Relaxed structures from a DFT study of Mg on Hf's site in HfO2 (Pca21)

They can include metastable forms and reference structures, such as a clean host or a free molecule. Learned potentials proposed many of the starting structures, and made any amorphous part.

A periodic cell (Hf63MgO128, charge +2, atomic moments summing to 1.7 μB), relaxed in r2SCAN:
192
Lattice="0 10.0601 10.1175 0 10.0601 -10.1175 -10.4923 10.0601 0" pbc="T T T"
O -10.475 20.111 -8.854
O -3.817 14.912 -8.835
O -6.446 15.274 -8.846
O -9.018 19.871 -8.747
O -1.794 12.845 -8.368
O -7.169 17.941 -8.343
Hf -5.428 13.941 -7.565
Hf -8.024 16.236 -7.622
Hf -2.806 11.374 -7.423
Hf -0.006 8.626 -7.306
O -1.417 10.172 -6.44
O -4.047 14.914 -6.304
O -6.681 15.289 -6.306
O -9.266 20.007 -6.27
O -8.725 17.407 -5.935
O -5.971 12.916 -5.791
O -0.754 12.878 -5.835
O -3.345 17.276 -5.769
O -5.999 17.92 -5.793
O -3.37 12.271 -5.678
O -8.56 22.318 -5.724
O -0.777 7.83 -5.626
Hf -2.494 8.911 -5.056
Hf -5.133 11.248 -5.015
Hf -7.692 13.906 -5.046
Hf -2.451 13.96 -5.012
Hf -10.31 16.205 -5.014
Hf -5.086 16.274 -5.033
Hf -7.691 18.952 -5.025
Hf -10.316 21.328 -5.024
O -1.207 5.216 -3.787
O -3.852 9.882 -3.793
O -6.469 10.233 -3.783
O -1.228 10.261 -3.838
O -9.061 14.918 -3.79
O -3.833 14.906 -3.777
O -6.452 15.274 -3.78
O -1.198 15.269 -3.792
O -9.082 19.929 -3.772
O -3.816 19.93 -3.774
O -6.447 20.304 -3.776
O -9.067 24.969 -3.783
O -7.142 12.898 -3.275
O -7.16 17.933 -3.275
O -1.901 17.93 -3.259
O -1.945 7.919 -3.217
O -4.559 12.226 -3.209
O -1.913 12.916 -3.246
O -9.776 17.266 -3.246
O -4.536 17.273 -3.249
O -9.782 22.295 -3.24
O -7.142 22.972 -3.221
Hf -0.156 3.861 -2.559
Hf -2.791 6.227 -2.511
Hf -5.404 8.891 -2.536
Hf -0.178 8.901 -2.536
Hf -8.048 11.223 -2.526
Hf -2.803 11.24 -2.521
Hf -5.43 13.914 -2.512
Hf -0.171 13.905 -2.505
Hf -8.036 16.284 -2.5
Hf -2.788 16.264 -2.529
Hf -5.408 18.955 -2.503
Hf -8.026 21.28 -2.501
O -1.41 5.234 -1.259
O -4.024 9.864 -1.262
O -6.619 10.271 -1.262
O -1.41 10.262 -1.28
O -9.312 14.928 -1.26
O -4.056 14.898 -1.25
O -1.428 15.248 -1.268
O -6.678 15.27 -1.254
O -9.285 19.925 -1.253
O -9.27 24.931 -1.271
O -4.042 19.927 -1.235
O -6.657 20.301 -1.242
O -1.432 20.25 -1.191
O -0.735 2.837 -0.805
O -8.605 12.323 -0.819
O -0.7 17.869 -0.756
O -3.256 22.355 -0.758
O -3.333 7.208 -0.7
O -5.947 7.88 -0.743
O -0.709 7.903 -0.723
O -3.349 12.234 -0.709
O -5.985 12.913 -0.694
O -0.707 12.909 -0.701
O -8.568 17.274 -0.7
O -3.337 17.251 -0.747
O -5.96 17.915 -0.746
O -8.561 22.285 -0.714
O -5.886 22.949 -0.698
O -8.555 27.274 -0.713
Mg -10.262 11.275 -0.282
Hf -7.665 8.853 -0.077
Hf -2.451 3.922 0.01
Hf -5.07 6.205 0.007
Hf -2.448 8.902 -0.001
Hf -5.078 11.221 0.007
Hf -7.728 13.934 -0.006
Hf -2.458 13.909 0.02
Hf -10.323 16.302 0.002
Hf -5.084 16.253 0.003
Hf -2.416 18.841 -0.012
Hf -7.661 18.948 0.024
Hf -10.306 21.289 0.013
Hf -7.671 23.946 0.002
Hf -10.307 26.269 -0.018
Hf -4.976 21.294 0.061
O -3.425 20.146 1.229
O -1.221 5.239 1.268
O -3.849 9.877 1.269
O -6.503 10.249 1.281
O -1.199 10.244 1.265
O -9.102 14.898 1.278
O -3.826 14.938 1.279
O -6.447 15.279 1.281
O -1.204 15.272 1.266
O -9.019 19.95 1.276
O -6.291 20.241 1.286
O -9.055 24.905 1.259
O -4.461 17.361 1.733
O -4.552 7.206 1.817
O -1.924 7.899 1.813
O -4.577 12.243 1.814
O -9.658 12.321 1.817
O -7.234 12.929 1.818
O -1.93 12.916 1.826
O -9.784 17.272 1.815
O -7.147 17.926 1.834
O -1.806 18.003 1.829
O -9.792 22.283 1.828
O -4.502 22.351 1.844
O -7.136 22.949 1.799
O -9.765 27.229 1.761
Hf -5.434 8.88 2.537
Hf -0.173 8.89 2.544
Hf -2.807 11.23 2.543
Hf -0.169 13.907 2.537
Hf -2.772 16.296 2.526
Hf -0.197 3.948 2.558
Hf -2.813 6.244 2.552
Hf -7.963 11.257 2.639
Hf -5.406 13.937 2.554
Hf -8.048 16.262 2.551
Hf -5.431 18.888 2.628
Hf -8.04 21.309 2.562
O -1.421 5.224 3.797
O -4.049 9.871 3.806
O -6.641 10.236 3.833
O -1.428 10.258 3.809
O -9.293 14.911 3.818
O -4.032 14.924 3.788
O -6.659 15.279 3.81
O -1.415 15.296 3.8
O -9.307 19.934 3.801
O -4.085 19.989 3.797
O -6.701 20.291 3.819
O -9.272 24.974 3.8
O -0.714 7.885 4.332
O -3.333 12.243 4.334
O -5.957 12.902 4.326
O -0.703 12.935 4.349
O -8.58 17.267 4.339
O -3.37 17.31 4.29
O -8.588 22.3 4.331
O -5.977 17.928 4.369
Hf -2.446 8.884 5.082
Hf -5.05 11.237 5.09
Hf -7.68 13.932 5.102
Hf -2.448 13.912 5.065
Hf -5.067 16.248 5.087
Hf -10.309 16.291 5.093
Hf -7.733 18.944 5.091
Hf -10.333 21.294 5.065
O -3.814 14.911 6.327
O -6.432 15.266 6.341
O -9.089 19.95 6.317
O -1.195 10.247 6.36
O -9.769 22.31 6.838
O -4.508 12.227 6.875
O -1.895 12.901 6.862
O -9.763 17.275 6.871
O -4.53 17.269 6.86
O -7.159 17.943 6.887
Hf -0.146 8.888 7.638
Hf -2.752 11.204 7.615
Hf -5.39 13.894 7.611
Hf -8.023 16.25 7.604
O -9.184 19.861 8.844
O -4.026 14.918 8.864
O -6.64 15.255 8.864

A periodic cell (Hf63MgO128, charge -1, atomic moments summing to 0.8 μB), relaxed in r2SCAN:
192
Lattice="0 10.0601 10.1175 0 10.0601 -10.1175 -10.4923 10.0601 0" pbc="T T T"
O -1.242 10.244 -8.864
O -6.448 15.273 -8.853
O -3.835 14.922 -8.844
O -9.065 19.903 -8.813
O -1.926 12.947 -8.287
O -7.156 17.937 -8.302
Hf -0.17 8.928 -7.625
Hf -2.763 11.223 -7.619
Hf -5.419 13.914 -7.579
Hf -8.045 16.274 -7.582
O -1.405 10.262 -6.325
O -4.047 14.91 -6.323
O -6.669 15.272 -6.321
O -9.288 19.931 -6.303
O -0.708 7.897 -5.78
O -3.323 12.236 -5.78
O -5.95 12.914 -5.782
O -8.571 17.265 -5.769
O -3.337 17.272 -5.78
O -5.957 17.949 -5.773
O -0.701 12.936 -5.739
O -8.555 22.283 -5.719
Hf -2.441 8.892 -5.065
Hf -5.064 11.233 -5.059
Hf -10.323 16.286 -5.068
Hf -5.08 16.267 -5.05
Hf -7.702 18.958 -5.058
Hf -10.315 21.301 -5.052
Hf -7.697 13.908 -5.049
Hf -2.456 13.917 -5.05
O -1.204 5.223 -3.803
O -3.827 9.877 -3.801
O -6.449 10.243 -3.803
O -1.208 10.249 -3.797
O -9.075 14.91 -3.794
O -3.832 14.912 -3.792
O -6.456 15.282 -3.793
O -1.204 15.276 -3.787
O -9.078 19.934 -3.785
O -3.833 19.925 -3.801
O -6.456 20.312 -3.793
O -9.075 24.968 -3.784
O -1.921 7.887 -3.251
O -4.541 12.238 -3.252
O -7.162 12.913 -3.255
O -9.793 17.268 -3.251
O -1.913 17.932 -3.28
O -1.925 12.92 -3.237
O -4.55 17.269 -3.248
O -7.172 17.95 -3.245
O -9.795 22.292 -3.226
O -7.165 22.986 -3.23
Hf -0.157 3.866 -2.576
Hf -2.798 6.209 -2.517
Hf -5.428 8.896 -2.528
Hf -0.177 8.891 -2.531
Hf -8.091 11.238 -2.486
Hf -2.801 11.238 -2.528
Hf -5.433 13.913 -2.524
Hf -0.178 13.922 -2.52
Hf -8.046 16.273 -2.525
Hf -2.796 16.278 -2.521
Hf -5.424 18.951 -2.524
Hf -8.047 21.301 -2.524
O -1.429 5.184 -1.263
O -4.039 9.873 -1.269
O -1.421 10.248 -1.27
O -6.648 10.278 -1.264
O -9.331 14.909 -1.263
O -4.055 14.904 -1.261
O -6.687 15.273 -1.264
O -1.429 15.273 -1.262
O -9.297 19.936 -1.265
O -4.082 19.97 -1.27
O -1.501 20.209 -1.345
O -6.683 20.306 -1.265
O -9.292 24.958 -1.258
O -0.71 2.758 -0.755
O -8.62 12.293 -0.757
O -3.331 7.206 -0.716
O -5.961 7.899 -0.729
O -0.716 7.882 -0.729
O -3.335 12.236 -0.72
O -5.959 12.919 -0.715
O -0.71 12.917 -0.714
O -8.583 17.267 -0.723
O -3.341 17.275 -0.727
O -5.961 17.946 -0.72
O -0.703 17.925 -0.713
O -8.568 22.295 -0.71
O -3.255 22.311 -0.722
O -5.929 22.978 -0.719
O -8.562 27.299 -0.691
Hf -2.48 3.897 0.045
Hf -5.093 6.229 0.007
Hf -7.736 8.921 -0.006
Hf -2.456 8.893 0
Hf -5.082 11.233 0.002
Hf -7.715 13.901 0.011
Hf -2.457 13.918 0.005
Hf -10.327 16.271 0.01
Hf -5.075 16.267 0.005
Hf -7.703 18.945 0.001
Hf -2.435 18.967 0.005
Hf -10.322 21.299 0.001
Hf -5.079 21.292 0.011
Hf -7.694 23.983 0.005
Hf -10.317 26.327 0.017
Mg -10.247 11.197 0.138
O -1.204 5.22 1.26
O -3.833 9.878 1.259
O -6.457 10.248 1.259
O -1.208 10.247 1.253
O -9.075 14.914 1.266
O -3.828 14.908 1.266
O -6.449 15.289 1.271
O -1.205 15.268 1.266
O -9.077 19.937 1.257
O -3.85 19.93 1.254
O -6.453 20.311 1.255
O -9.068 24.954 1.272
O -4.54 7.215 1.81
O -1.917 7.887 1.802
O -4.541 12.238 1.812
O -7.154 12.918 1.807
O -1.919 12.914 1.811
O -9.784 17.272 1.805
O -4.541 17.265 1.813
O -1.909 17.934 1.812
O -7.166 17.954 1.811
O -9.79 22.293 1.809
O -4.525 22.306 1.792
O -7.155 22.971 1.802
O -9.792 27.315 1.825
O -9.766 12.254 1.935
Hf -2.796 6.217 2.549
Hf -5.435 8.892 2.532
Hf -0.173 8.89 2.526
Hf -8.073 11.241 2.532
Hf -2.802 11.236 2.532
Hf -5.424 13.92 2.533
Hf -0.172 13.918 2.536
Hf -8.042 16.267 2.539
Hf -2.792 16.272 2.533
Hf -5.415 18.949 2.53
Hf -8.042 21.296 2.525
Hf -0.167 3.843 2.557
O -1.427 5.231 3.807
O -4.043 9.88 3.788
O -1.415 10.247 3.777
O -6.662 10.25 3.796
O -9.282 14.913 3.807
O -4.041 14.904 3.801
O -6.662 15.283 3.797
O -1.422 15.28 3.793
O -9.281 19.934 3.778
O -4.027 19.933 3.782
O -6.658 20.311 3.784
O -9.296 24.969 3.799
O -0.704 7.888 4.323
O -3.326 12.234 4.345
O -5.948 12.925 4.346
O -0.713 12.921 4.339
O -8.575 17.274 4.344
O -3.329 17.267 4.342
O -5.949 17.951 4.339
O -8.574 22.303 4.31
Hf -10.316 21.291 5.043
Hf -2.442 8.885 5.063
Hf -5.078 11.236 5.061
Hf -7.696 13.922 5.075
Hf -2.454 13.921 5.061
Hf -10.321 16.277 5.081
Hf -5.074 16.271 5.066
Hf -7.696 18.959 5.068
O -1.205 10.259 6.295
O -3.823 14.909 6.331
O -6.447 15.281 6.325
O -9.084 19.955 6.301
O -9.782 22.319 6.813
O -4.543 12.239 6.867
O -1.908 12.92 6.883
O -9.788 17.272 6.882
O -4.542 17.268 6.874
O -7.166 17.95 6.867
Hf -0.164 8.924 7.632
Hf -2.783 11.21 7.577
Hf -5.415 13.92 7.592
Hf -8.052 16.278 7.606
O -9.227 19.876 8.83
O -4.054 14.917 8.864
O -6.666 15.276 8.854

A periodic cell (Hf63MgO128, charge +1, atomic moments summing to 0.8 μB), relaxed in r2SCAN:
192
Lattice="0 10.0601 10.1175 0 10.0601 -10.1175 -10.4923 10.0601 0" pbc="T T T"
O -1.235 10.217 -8.82
O -3.862 14.944 -8.81
O -6.45 15.278 -8.846
O -9.074 19.892 -8.815
O -1.812 12.899 -8.371
O -7.153 17.936 -8.313
Hf -0.177 8.881 -7.59
Hf -2.752 11.209 -7.604
Hf -5.43 13.92 -7.567
Hf -8.041 16.267 -7.583
O -1.406 10.253 -6.304
O -4.05 14.918 -6.308
O -6.677 15.259 -6.316
O -9.291 19.935 -6.309
O -0.711 7.887 -5.777
O -3.327 12.245 -5.805
O -5.949 12.904 -5.79
O -0.707 12.922 -5.796
O -8.569 17.268 -5.773
O -3.336 17.28 -5.767
O -5.955 17.936 -5.776
O -8.554 22.273 -5.729
Hf -2.443 8.883 -5.051
Hf -5.056 11.234 -5.064
Hf -7.698 13.887 -5.058
Hf -10.319 16.281 -5.072
Hf -2.462 13.909 -5.042
Hf -5.082 16.267 -5.036
Hf -7.696 18.942 -5.034
Hf -10.318 21.307 -5.043
O -1.18 5.241 -3.778
O -3.834 9.874 -3.798
O -6.461 10.247 -3.808
O -1.208 10.243 -3.785
O -9.059 14.915 -3.806
O -3.832 14.901 -3.78
O -6.454 15.273 -3.788
O -1.205 15.267 -3.792
O -9.074 19.938 -3.788
O -3.813 19.93 -3.79
O -6.438 20.319 -3.789
O -9.066 24.968 -3.783
O -4.539 12.237 -3.257
O -7.148 12.9 -3.262
O -1.92 12.903 -3.258
O -9.769 17.279 -3.264
O -1.9 17.926 -3.274
O -1.919 7.872 -3.249
O -4.543 17.267 -3.237
O -7.148 17.971 -3.239
O -9.789 22.3 -3.236
O -7.147 22.98 -3.236
Hf -0.05 3.859 -2.626
Hf -8.058 11.167 -2.603
Hf -2.765 6.185 -2.493
Hf -5.417 8.883 -2.536
Hf -0.177 8.888 -2.533
Hf -2.8 11.231 -2.522
Hf -5.43 13.913 -2.529
Hf -0.177 13.918 -2.516
Hf -8.033 16.301 -2.536
Hf -2.792 16.272 -2.523
Hf -5.4 18.967 -2.516
Hf -8.04 21.298 -2.526
O -4.046 9.863 -1.265
O -1.43 10.23 -1.263
O -6.665 10.295 -1.265
O -9.256 14.983 -1.291
O -6.641 15.323 -1.266
O -1.427 15.273 -1.261
O -9.299 19.934 -1.268
O -4.052 19.982 -1.262
O -6.671 20.315 -1.268
O -9.293 24.957 -1.259
O -1.393 4.96 -1.237
O -4.054 14.89 -1.247
O -8.827 12.432 -0.851
O -10.31 12.672 -0.865
O -0.743 7.826 -0.764
O -3.31 7.173 -0.693
O -5.954 7.911 -0.734
O -3.385 12.248 -0.728
O -6.096 12.894 -0.719
O -0.734 12.902 -0.729
O -8.572 17.287 -0.713
O -3.33 17.273 -0.729
O -0.689 17.936 -0.705
O -5.94 17.967 -0.704
O -8.569 22.298 -0.718
O -3.176 22.324 -0.729
O -5.912 22.978 -0.724
O -8.561 27.305 -0.699
Hf -5.113 6.24 0.01
Hf -7.725 8.906 -0.011
Hf -2.467 8.894 0.006
Hf -5.098 11.233 -0.005
Hf -2.463 13.919 0.007
Hf -7.691 14.04 0
Hf -10.319 16.274 0.007
Hf -5.05 16.288 0.004
Hf -7.69 18.959 -0.001
Hf -2.432 18.954 0.011
Hf -10.322 21.298 -0.003
Hf -5.058 21.301 0.01
Hf -7.691 23.978 0.004
Hf -10.317 26.318 0.017
Hf -2.583 3.921 0.107
Mg -10.325 10.937 0.087
O -1.207 10.244 1.248
O -9.07 19.937 1.248
O -1.249 5.267 1.271
O -3.844 9.897 1.255
O -6.467 10.245 1.27
O -9.111 14.911 1.274
O -3.837 14.905 1.282
O -6.474 15.271 1.263
O -1.205 15.257 1.268
O -3.832 19.935 1.265
O -6.426 20.32 1.253
O -9.063 24.948 1.267
O -4.538 7.23 1.807
O -1.925 7.913 1.812
O -4.603 12.252 1.808
O -7.28 12.887 1.772
O -1.937 12.905 1.804
O -9.791 17.27 1.796
O -4.541 17.258 1.815
O -1.913 17.916 1.81
O -7.164 17.96 1.826
O -9.789 22.292 1.796
O -4.457 22.353 1.757
O -7.131 22.962 1.789
O -9.791 27.299 1.83
O -9.693 12.301 1.88
Hf -5.429 8.886 2.545
Hf -0.171 8.898 2.522
Hf -2.806 11.235 2.535
Hf -0.169 13.91 2.535
Hf -2.791 16.261 2.547
Hf -5.402 18.949 2.527
Hf -8.032 21.291 2.51
Hf -0.203 3.946 2.565
Hf -2.809 6.262 2.567
Hf -8.026 11.15 2.566
Hf -5.416 13.944 2.567
Hf -8.051 16.291 2.56
O -1.432 5.222 3.801
O -4.042 9.886 3.794
O -6.655 10.228 3.811
O -1.415 10.251 3.772
O -9.296 14.926 3.813
O -4.053 14.895 3.817
O -6.676 15.271 3.793
O -1.428 15.267 3.807
O -9.27 19.924 3.763
O -4.02 19.939 3.782
O -6.645 20.305 3.777
O -9.298 24.966 3.794
O -0.704 7.883 4.317
O -3.32 12.242 4.34
O -5.956 12.907 4.327
O -0.704 12.916 4.328
O -8.575 17.27 4.34
O -3.327 17.262 4.345
O -5.936 17.943 4.343
O -8.563 22.295 4.272
Hf -7.678 18.941 5.037
Hf -10.307 21.285 5.014
Hf -2.433 8.893 5.071
Hf -5.058 11.241 5.079
Hf -7.701 13.907 5.079
Hf -2.428 13.904 5.09
Hf -10.322 16.286 5.102
Hf -5.061 16.273 5.087
O -1.179 10.246 6.3
O -6.433 15.271 6.325
O -9.074 19.916 6.273
O -3.793 14.905 6.355
O -9.696 22.312 6.717
O -4.498 12.255 6.862
O -1.817 12.898 6.89
O -9.781 17.266 6.885
O -4.513 17.254 6.896
O -7.149 17.941 6.858
Hf -0.161 8.909 7.623
Hf -2.747 11.224 7.588
Hf -5.407 13.916 7.594
Hf -8.044 16.271 7.604
O -1.456 10.167 8.809
O -9.203 19.906 8.806
O -4.067 14.922 8.889
O -6.667 15.278 8.856

A periodic cell (Hf31MgO64, charge +2, net moment 2 μB), relaxed in HSE06:
96
Lattice="10.4923 0 0 5.2462 -10.0601 0 5.2462 0 -10.1175" pbc="T T T"
Hf 15.97 -8.989 -10.073
Hf 13.217 -6.1 -10.086
O 10.565 -10.052 -8.867
O 14.488 -4.817 -8.858
O 12.122 -0.06 -8.859
O 14.54 -9.908 -8.814
O 17.139 -5.282 -8.847
O 11.841 -5.181 -8.821
O 9.243 -4.85 -8.843
O 6.732 -0.235 -8.738
O 11.325 -7.798 -8.387
O 8.668 -7.32 -8.364
O 5.945 -2.943 -8.362
O 11.233 -2.775 -8.375
O 8.567 -2.197 -8.357
O 16.377 -7.865 -8.279
O 13.726 -7.16 -8.282
O 13.891 -2.081 -8.272
Hf 15.537 -6.161 -7.569
Hf 10.278 -6.126 -7.557
Hf 7.671 -3.872 -7.623
Hf 12.929 -3.794 -7.577
Hf 13.025 -8.852 -7.471
Hf 10.276 -1.22 -7.523
Hf 18.095 -8.774 -7.441
Hf 5.217 -1.413 -7.308
O 9.042 -9.932 -6.464
O 6.448 -5.21 -6.308
O 11.68 -5.169 -6.318
O 9.049 -4.833 -6.321
O 14.309 -4.807 -6.316
O 6.447 -0.106 -6.257
O 11.618 -0.145 -6.304
O 14.297 -9.883 -6.238
O 6.98 -2.713 -5.942
O 12.367 -7.835 -5.779
O 9.732 -7.22 -5.842
O 14.985 -7.204 -5.804
O 12.336 -2.799 -5.825
O 9.692 -2.208 -5.806
O 7.096 -7.865 -5.699
O 4.444 -2.217 -5.625
Hf 13.215 -1.135 -5.066
Hf 15.836 -8.872 -4.976
Hf 10.644 -8.838 -5.029
Hf 8.029 -6.183 -5.026
Hf 13.266 -6.179 -5.044
Hf 5.397 -3.911 -5.001
Hf 10.646 -3.829 -5.027
Hf 8.001 -1.183 -4.994
O 9.245 -9.867 -3.853
O 6.652 -5.211 -3.783
O 11.872 -5.207 -3.796
O 9.266 -4.846 -3.801
O 14.491 -4.842 -3.777
O 6.635 -0.176 -3.755
O 11.865 -0.177 -3.8
O 14.503 -9.887 -3.713
O 11.201 -7.891 -3.251
O 8.617 -7.217 -3.299
O 13.808 -7.232 -3.286
O 5.967 -2.859 -3.265
O 11.182 -2.84 -3.252
O 8.568 -2.202 -3.272
O 5.954 -7.895 -3.196
O 3.285 -2.136 -3.216
Hf 7.725 -8.916 -2.559
Hf 10.33 -6.196 -2.576
Hf 5.066 -1.17 -2.568
Hf 12.958 -8.909 -2.467
Hf 5.029 -6.231 -2.496
Hf 7.699 -3.865 -2.52
Hf 12.928 -3.836 -2.523
Hf 10.336 -1.152 -2.439
O 9.15 -9.858 -1.28
O 11.684 -5.264 -1.268
O 6.427 -5.21 -1.252
O 9.081 -4.892 -1.28
O 3.808 -4.817 -1.252
O 1.307 -0.206 -1.262
O 14.275 -9.927 -1.156
O 6.457 -0.264 -1.239
O 7.363 -7.811 -0.809
O 4.491 -7.191 -0.787
O 9.752 -2.255 -0.759
O 4.528 -2.179 -0.765
O 12.303 -7.864 -0.739
O 9.678 -7.28 -0.69
O 1.9 -2.884 -0.719
O 7.148 -2.907 -0.719
Mg 5.49 -8.769 -0.269
Hf 2.822 -1.196 -0.081
Hf 13.309 -6.245 -0.02
Hf 5.363 -3.858 -0.013
Hf 10.665 -3.901 -0.026
Hf 8.034 -1.284 -0.012

A periodic cell (Hf31MgO64), relaxed in HSE06:
96
Lattice="10.4923 0 0 5.2462 -10.0601 0 5.2462 0 -10.1175" pbc="T T T"
Hf 13.297 -6.093 -10.078
Hf 10.644 -3.848 -10.099
Hf 15.883 -3.809 -10.09
Hf 13.277 -1.142 -10.11
Hf 18.384 -6.138 -10.01
Mg 10.66 -9.129 -9.929
O 14.513 -9.864 -8.877
O 11.862 -0.18 -8.868
O 19.716 -9.911 -8.833
O 11.876 -5.211 -8.835
O 17.103 -5.188 -8.805
O 9.243 -4.828 -8.844
O 14.502 -4.835 -8.834
O 6.658 -0.239 -8.813
O 16.467 -7.847 -8.357
O 8.612 -7.213 -8.381
O 13.817 -7.201 -8.339
O 5.936 -2.866 -8.272
O 11.186 -2.863 -8.31
O 8.575 -2.162 -8.301
O 13.81 -2.19 -8.293
O 11.209 -7.907 -8.159
Hf 12.902 -8.88 -7.583
Hf 18.217 -8.91 -7.63
Hf 10.326 -6.231 -7.569
Hf 15.544 -6.211 -7.554
Hf 5.067 -1.151 -7.591
Hf 10.305 -1.168 -7.598
Hf 7.704 -3.82 -7.543
Hf 12.925 -3.842 -7.55
O 11.728 -0.202 -6.356
O 9.089 -9.861 -6.313
O 14.34 -9.877 -6.344
O 6.439 -5.209 -6.307
O 11.694 -5.228 -6.287
O 9.064 -4.851 -6.3
O 14.309 -4.849 -6.303
O 6.459 -0.192 -6.298
O 7.164 -7.881 -5.86
O 9.78 -7.194 -5.752
O 15.019 -7.198 -5.786
O 7.163 -2.853 -5.751
O 12.395 -2.869 -5.758
O 4.529 -2.164 -5.774
O 9.786 -2.177 -5.783
O 12.439 -7.914 -5.697
Hf 15.914 -8.899 -5.113
Hf 8.026 -6.229 -5.053
Hf 5.404 -3.836 -5.06
Hf 8.047 -1.153 -5.053
Hf 13.289 -1.185 -5.071
Hf 10.666 -8.883 -5.047
Hf 13.279 -6.207 -5.011
Hf 10.649 -3.853 -5.022
O 9.255 -9.878 -3.792
O 14.535 -9.852 -3.82
O 6.661 -5.196 -3.794
O 11.907 -5.224 -3.75
O 9.271 -4.85 -3.774
O 14.531 -4.819 -3.776
O 6.646 -0.194 -3.783
O 11.882 -0.199 -3.836
O 6.024 -7.864 -3.399
O 5.948 -2.846 -3.25
O 8.592 -2.159 -3.261
O 11.197 -7.884 -3.224
O 8.569 -7.216 -3.245
O 13.894 -7.203 -3.19
O 11.204 -2.873 -3.199
O 3.311 -2.176 -3.242
Hf 7.662 -8.951 -2.585
Hf 5.182 -6.191 -2.61
Hf 12.964 -8.896 -2.532
Hf 10.294 -6.212 -2.522
Hf 12.945 -3.869 -2.489
Hf 7.699 -3.81 -2.52
Hf 5.065 -1.171 -2.525
Hf 10.322 -1.13 -2.494
O 14.26 -9.934 -1.313
O 9.056 -9.836 -1.26
O 6.466 -5.142 -1.276
O 1.274 -0.208 -1.292
O 6.412 -0.153 -1.262
O 11.648 -5.219 -1.219
O 3.843 -5.09 -1.233
O 9.076 -4.801 -1.244
O 6.895 -7.692 -0.829
O 5.454 -7.455 -0.847
O 4.499 -2.206 -0.755
O 12.487 -7.863 -0.714
O 9.675 -7.22 -0.73
O 1.945 -2.919 -0.666
O 7.148 -2.829 -0.717
O 9.799 -2.146 -0.697
Hf 10.644 -8.881 -0.001
Hf 2.754 -1.146 -0.003

A periodic cell (Hf31MgO64, charge -1, net moment 1 μB), relaxed in HSE06:
96
Lattice="10.4923 0 0 5.2462 -10.0601 0 5.2462 0 -10.1175" pbc="T T T"
Hf 15.901 -8.897 -10.113
Hf 13.266 -6.232 -10.103
Hf 18.488 -6.167 -10.069
Hf 15.888 -3.853 -10.094
Hf 10.654 -3.842 -10.108
Mg 10.755 -8.943 -9.971
O 14.523 -9.872 -8.869
O 19.745 -9.878 -8.869
O 9.281 -4.844 -8.857
O 11.885 -0.197 -8.869
O 11.905 -5.217 -8.847
O 17.144 -5.214 -8.832
O 14.531 -4.847 -8.832
O 6.672 -0.223 -8.812
O 16.46 -7.887 -8.322
O 8.57 -7.171 -8.287
O 13.835 -7.21 -8.305
O 5.946 -2.865 -8.289
O 11.202 -2.865 -8.305
O 8.586 -2.176 -8.301
O 13.83 -2.184 -8.311
O 11.22 -7.875 -8.19
Hf 12.915 -8.887 -7.586
Hf 18.227 -8.901 -7.629
Hf 10.33 -6.218 -7.564
Hf 15.567 -6.214 -7.574
Hf 12.95 -3.853 -7.579
Hf 7.703 -3.839 -7.569
Hf 10.32 -1.17 -7.599
Hf 5.078 -1.132 -7.622
O 9.098 -9.855 -6.325
O 14.347 -9.872 -6.342
O 6.453 -5.21 -6.313
O 11.71 -5.219 -6.302
O 9.077 -4.835 -6.308
O 14.325 -4.843 -6.316
O 6.462 -0.19 -6.304
O 11.732 -0.197 -6.348
O 7.176 -7.888 -5.806
O 15.035 -7.188 -5.767
O 7.167 -2.855 -5.771
O 12.412 -2.862 -5.765
O 4.54 -2.156 -5.781
O 9.795 -2.167 -5.784
O 12.438 -7.914 -5.712
O 9.798 -7.183 -5.737
Hf 15.927 -8.894 -5.09
Hf 5.413 -3.83 -5.066
Hf 8.052 -1.163 -5.06
Hf 13.291 -1.165 -5.059
Hf 10.664 -8.889 -5.041
Hf 8.039 -6.216 -5.047
Hf 13.278 -6.203 -5.042
Hf 10.662 -3.845 -5.036
O 9.278 -9.884 -3.797
O 14.529 -9.857 -3.826
O 6.656 -5.207 -3.787
O 11.906 -5.218 -3.771
O 9.281 -4.844 -3.783
O 14.53 -4.833 -3.799
O 6.656 -0.202 -3.789
O 11.888 -0.172 -3.816
O 5.956 -7.867 -3.305
O 8.581 -2.183 -3.276
O 11.191 -7.896 -3.224
O 8.567 -7.204 -3.238
O 13.833 -7.186 -3.208
O 5.941 -2.859 -3.246
O 11.194 -2.861 -3.226
O 3.318 -2.174 -3.246
Hf 5.097 -6.183 -2.585
Hf 7.647 -8.885 -2.48
Hf 12.959 -8.907 -2.538
Hf 10.304 -6.213 -2.52
Hf 7.701 -3.836 -2.518
Hf 12.932 -3.849 -2.499
Hf 5.065 -1.166 -2.523
Hf 10.329 -1.133 -2.497
O 14.258 -9.961 -1.344
O 9.086 -9.854 -1.262
O 6.407 -5.226 -1.252
O 3.824 -4.898 -1.26
O 9.047 -4.859 -1.254
O 1.267 -0.255 -1.285
O 6.431 -0.163 -1.268
O 11.679 -5.224 -1.242
O 12.492 -7.886 -0.707
O 7.132 -7.849 -0.746
O 4.545 -7.32 -0.738
O 9.805 -7.2 -0.705
O 1.931 -2.901 -0.678
O 7.153 -2.854 -0.725
O 4.522 -2.176 -0.731
O 9.786 -2.195 -0.721
Hf 2.755 -1.148 -0.007
Hf 8.059 -1.147 -0.002
